Relaxed structures: Y2Re2CSi2

Hydrostatic pressure was applied to Y2Re2CSi2. The atoms and the lattice relaxed at each pressure.

Y2Re2CSi2 (C2/m), at 3 GPa, relaxed in r2SCAN (VASP):
{"group": "C2/m", "cell": {"a": 10.854, "b": 3.972, "c": 6.882, "beta": 127.58}, "sites": [["C", "2a", 0, 0, 0], ["Re", "4i", 0.2079, 0, 0.0932], ["Si", "4i", 0.1415, 0, 0.6823], ["Y", "4i", 0.0726, 0.5, 0.2999]]}

Y2Re2CSi2 (C2/m), at 3 GPa, relaxed in PBEsol (VASP):
{"group": "C2/m", "cell": {"a": 10.754, "b": 3.922, "c": 6.817, "beta": 126.91}, "sites": [["C", "2a", 0, 0, 0], ["Re", "4i", 0.2086, 0, 0.0915], ["Si", "4i", 0.1398, 0, 0.6755], ["Y", "4i", 0.0727, 0.5, 0.2987]]}

Y2Re2CSi2 (C2/m), at 6 GPa, relaxed in r2SCAN (VASP):
{"group": "C2/m", "cell": {"a": 10.78, "b": 3.947, "c": 6.833, "beta": 127.4}, "sites": [["C", "2a", 0, 0, 0], ["Re", "4i", 0.2085, 0, 0.0932], ["Si", "4i", 0.1403, 0, 0.6794], ["Y", "4i", 0.0731, 0.5, 0.3002]]}

Y2Re2CSi2 (C2/m), at 6 GPa, relaxed in PBEsol (VASP):
{"group": "C2/m", "cell": {"a": 10.687, "b": 3.9, "c": 6.768, "beta": 126.75}, "sites": [["C", "2a", 0, 0, 0], ["Re", "4i", 0.2092, 0, 0.0918], ["Si", "4i", 0.1389, 0, 0.6732], ["Y", "4i", 0.073, 0.5, 0.299]]}

Y2Re2CSi2 (C2/m), at 9 GPa, relaxed in r2SCAN (VASP):
{"group": "C2/m", "cell": {"a": 10.714, "b": 3.925, "c": 6.787, "beta": 127.23}, "sites": [["C", "2a", 0, 0, 0], ["Re", "4i", 0.2091, 0, 0.0934], ["Si", "4i", 0.1394, 0, 0.677], ["Y", "4i", 0.0735, 0.5, 0.3003]]}

Y2Re2CSi2 (C2/m), at 9 GPa, relaxed in PBEsol (VASP):
{"group": "C2/m", "cell": {"a": 10.628, "b": 3.88, "c": 6.721, "beta": 126.61}, "sites": [["C", "2a", 0, 0, 0], ["Re", "4i", 0.2097, 0, 0.0923], ["Si", "4i", 0.1382, 0, 0.6713], ["Y", "4i", 0.0732, 0.5, 0.2991]]}

Y2Re2CSi2 (C2/m), at 12 GPa, relaxed in r2SCAN (VASP):
{"group": "C2/m", "cell": {"a": 10.654, "b": 3.904, "c": 6.744, "beta": 127.08}, "sites": [["C", "2a", 0, 0, 0], ["Re", "4i", 0.2096, 0, 0.0936], ["Si", "4i", 0.1386, 0, 0.6749], ["Y", "4i", 0.0738, 0.5, 0.3004]]}

Y2Re2CSi2 (C2/m), at 12 GPa, relaxed in PBEsol (VASP):
{"group": "C2/m", "cell": {"a": 10.574, "b": 3.861, "c": 6.677, "beta": 126.48}, "sites": [["C", "2a", 0, 0, 0], ["Re", "4i", 0.2102, 0, 0.0928], ["Si", "4i", 0.1377, 0, 0.6696], ["Y", "4i", 0.0733, 0.5, 0.2992]]}
